Relaxed structures: SrLa3Al8

In SrLa3Al8, one Al atom in 24 (site 1 of 4) was replaced by Si, Zn or Ga. All runs used one cell of 36 atoms, in which the atoms and the lattice relaxed.

SrLa3Al8 (P3m1), relaxed in PBEsol (VASP):
{"group": "P3m1", "cell": {"a": 5.736, "c": 9.324}, "sites": [["Al", "1c", "2/3", "1/3", 0.0668], ["Al", "1c", "2/3", "1/3", 0.5689], ["Al", "3d", 0.009, 0.5045, 0.8136], ["Al", "3d", 0.3261, 0.1631, 0.3199], ["La", "1a", 0, 0, 0.6361], ["La", "1b", "1/3", "2/3", 0.1367], ["La", "1b", "1/3", "2/3", 0.4926], ["Sr", "1a", 0, 0, 0.9989]]}

Si substituting for Al (site 1 of 4) in SrLa3Al8 (P3m1), 1 in 24, relaxed in r2SCAN (VASP):
{"group": "P31m", "cell": {"a": 9.928, "c": 9.523}, "sites": [["Al", "1a", 0, 0, 0.0668], ["Al", "2b", "1/3", "2/3", 0.0665], ["Al", "2b", "1/3", "2/3", 0.5691], ["Al", "3c", 0, 0.1676, 0.3171], ["Al", "3c", 0, 0.8316, 0.8162], ["Al", "6d", 0.1625, 0.6663, 0.8129], ["Al", "6d", 0.1638, 0.4974, 0.3208], ["La", "3c", 0, 0.3282, 0.6333], ["La", "3c", 0, 0.6657, 0.1355], ["La", "3c", 0, 0.67, 0.4969], ["Si", "1a", 0, 0, 0.5661], ["Sr", "3c", 0, 0.3338, 0.9994]]}

Si substituting for Al (site 1 of 4) in SrLa3Al8 (P3m1), 1 in 24, relaxed in PBEsol (VASP):
{"group": "P31m", "cell": {"a": 9.87, "c": 9.399}, "sites": [["Al", "1a", 0, 0, 0.0672], ["Al", "2b", "1/3", "2/3", 0.0669], ["Al", "2b", "1/3", "2/3", 0.569], ["Al", "3c", 0, 0.1682, 0.3181], ["Al", "3c", 0, 0.8312, 0.8151], ["Al", "6d", 0.162, 0.6663, 0.8129], ["Al", "6d", 0.163, 0.4966, 0.3207], ["La", "3c", 0, 0.3282, 0.6336], ["La", "3c", 0, 0.6657, 0.137], ["La", "3c", 0, 0.6701, 0.4954], ["Si", "1a", 0, 0, 0.567], ["Sr", "3c", 0, 0.3337, 0.9988]]}

Zn substituting for Al (site 1 of 4) in SrLa3Al8 (P3m1), 1 in 24, relaxed in r2SCAN (VASP):
{"group": "P31m", "cell": {"a": 10.026, "c": 9.352}, "sites": [["Al", "1a", 0, 0, 0.9337], ["Al", "2b", "1/3", "2/3", 0.4311], ["Al", "2b", "1/3", "2/3", 0.9335], ["Al", "3c", 0, 0.1694, 0.6783], ["Al", "3c", 0, 0.8296, 0.1885], ["Al", "6d", 0.1623, 0.667, 0.1863], ["Al", "6d", 0.1635, 0.4964, 0.6802], ["La", "3c", 0, 0.3348, 0.3633], ["La", "3c", 0, 0.6657, 0.5078], ["La", "3c", 0, 0.6668, 0.8627], ["Sr", "3c", 0, 0.3329, 0.0015], ["Zn", "1a", 0, 0, 0.4303]]}

Zn substituting for Al (site 1 of 4) in SrLa3Al8 (P3m1), 1 in 24, relaxed in PBEsol (VASP):
{"group": "P31m", "cell": {"a": 9.958, "c": 9.244}, "sites": [["Al", "1a", 0, 0, 0.9331], ["Al", "2b", "1/3", "2/3", 0.4312], ["Al", "2b", "1/3", "2/3", 0.9331], ["Al", "3c", 0, 0.1696, 0.6775], ["Al", "3c", 0, 0.8297, 0.1894], ["Al", "6d", 0.1618, 0.667, 0.1864], ["Al", "6d", 0.1628, 0.4956, 0.6801], ["La", "3c", 0, 0.3346, 0.3628], ["La", "3c", 0, 0.6657, 0.509], ["La", "3c", 0, 0.6669, 0.862], ["Sr", "3c", 0, 0.3329, 0.0017], ["Zn", "1a", 0, 0, 0.431]]}

Ga substituting for Al (site 1 of 4) in SrLa3Al8 (P3m1), 1 in 24, relaxed in r2SCAN (VASP):
{"group": "P31m", "cell": {"a": 9.974, "c": 9.478}, "sites": [["Al", "1a", 0, 0, 0.9337], ["Al", "2b", "1/3", "2/3", 0.431], ["Al", "2b", "1/3", "2/3", 0.9332], ["Al", "3c", 0, 0.1687, 0.6821], ["Al", "3c", 0, 0.8302, 0.1847], ["Al", "6d", 0.1626, 0.6666, 0.1868], ["Al", "6d", 0.1637, 0.497, 0.6798], ["Ga", "1a", 0, 0, 0.4306], ["La", "3c", 0, 0.332, 0.3653], ["La", "3c", 0, 0.6667, 0.8638], ["La", "3c", 0, 0.6676, 0.5052], ["Sr", "3c", 0, 0.3336, 0.0011]]}

Ga substituting for Al (site 1 of 4) in SrLa3Al8 (P3m1), 1 in 24, relaxed in PBEsol (VASP):
{"group": "P31m", "cell": {"a": 9.913, "c": 9.355}, "sites": [["Al", "1a", 0, 0, 0.0668], ["Al", "2b", "1/3", "2/3", 0.0671], ["Al", "2b", "1/3", "2/3", 0.5688], ["Al", "3c", 0, 0.1701, 0.8145], ["Al", "3c", 0, 0.8306, 0.3186], ["Al", "6d", 0.162, 0.4954, 0.8133], ["Al", "6d", 0.1629, 0.6666, 0.3202], ["Ga", "1a", 0, 0, 0.5686], ["La", "3c", 0, 0.3325, 0.4932], ["La", "3c", 0, 0.3334, 0.1376], ["La", "3c", 0, 0.6679, 0.6354], ["Sr", "3c", 0, 0.6665, 0.9984]]}
